Relaxed structures: SnSi3O8

Hydrostatic pressure was applied to SnSi3O8. The atoms and the lattice relaxed at each pressure.

SnSi3O8 (C2/m), at 3 GPa, relaxed in PBEsol (VASP):
{"group": "C2/m", "cell": {"a": 8.534, "b": 5.669, "c": 4.341, "beta": 91.6}, "sites": [["O", "4i", 0.1529, 0, 0.1502], ["O", "4i", 0.1577, 0.5, 0.2096], ["O", "8j", 0.1032, 0.2783, 0.7041], ["Si", "2d", 0, 0.5, 0.5], ["Si", "4e", 0.25, 0.25, 0], ["Sn", "2c", 0, 0, 0.5]]}

SnSi3O8 (C2/m), at 6 GPa, relaxed in PBEsol (VASP):
{"group": "C2/m", "cell": {"a": 8.493, "b": 5.656, "c": 4.325, "beta": 91.56}, "sites": [["O", "4i", 0.1524, 0, 0.1497], ["O", "4i", 0.1574, 0.5, 0.2099], ["O", "8j", 0.1035, 0.2784, 0.704], ["Si", "2d", 0, 0.5, 0.5], ["Si", "4e", 0.25, 0.25, 0], ["Sn", "2c", 0, 0, 0.5]]}

SnSi3O8 (C2/m), at 9 GPa, relaxed in PBEsol (VASP):
{"group": "C2/m", "cell": {"a": 8.453, "b": 5.644, "c": 4.311, "beta": 91.53}, "sites": [["O", "4i", 0.1519, 0, 0.1491], ["O", "4i", 0.157, 0.5, 0.2099], ["O", "8j", 0.1039, 0.2785, 0.7039], ["Si", "2d", 0, 0.5, 0.5], ["Si", "4e", 0.25, 0.25, 0], ["Sn", "2c", 0, 0, 0.5]]}
